La2ScAlSe6 (Fm-3m)

This crystal was modelled from La2FeAlO6 (Fm-3m; itself made from LaAlO3 by substitution) by replacing O by Se, then replacing Fe by Sc.

We optimised the atoms and lattice with plane-wave r2SCAN in VASP, keeping the symmetry. We then ran the hybrid HSE06 (VASP) on the result. For comparison we relaxed it with PBEsol (Quantum ESPRESSO) and the machine-learned potential PET-OMat-S.

Computing times, on virtual CPUs of a shared Intel Xeon server
Method | k-points | One run
r2SCAN (VASP) | 6×6×6 | not given
r2SCAN (GPAW) | 6×6×6 | 8.6 min on 8 CPUs
PBEsol (Quantum ESPRESSO) | 6×6×6 | not given
revTPSS (VASP) | 6×6×6 | not given
HSE06 (VASP) | 3×3×3 | not given
PET-OMat-S | n/a | under 1 s on 1 CPU
One run is the wall time to compute the 10-atom cell from scratch, at fixed geometry with those k-points, plus any analysis of its bands, orbitals and charges, which differs between methods.

A machine-learned potential finds that this structure, once disturbed, distorts and gains at least 302 meV per atom.

Property | r2SCAN | HSE06 | PBEsol | PET-OMat-S
Band gap (eV) | 1.12 | 1.25 | 0.70 | n/a
Formation energy (eV/atom) | −1.592 | n/a | −1.349 | −1.339
Volume per atom (Å³) | 25.04 | n/a | 24.24 | 25.36
Harmonic-mean electron mass (m_e) | 0.610 | n/a | 0.396 | n/a
Harmonic-mean hole mass (m_e) | 0.41 | n/a | 0.37 | n/a

In r2SCAN the gap is direct; the valence edge is mainly Se p and La f; the conduction edge is mainly La d.

At 0 K, PET-OMat-S finds it unstable, with imaginary vibration at the zone centre (down to 110i cm⁻¹).

{"space_group": "Fm-3m (No. 225)", "abc_angstrom": [10.005, 10.005, 10.005], "angles": [90, 90, 90], "sites": [["Se", "24e", 0, 0, 0.2567], ["Al", "4b", 0, 0, 0.5], ["Sc", "4a", 0, 0, 0], ["La", "8c", 0.25, 0.25, 0.25]]}

Sc has 6 Se at 2.57 Å; Al has 6 Se at 2.43 Å.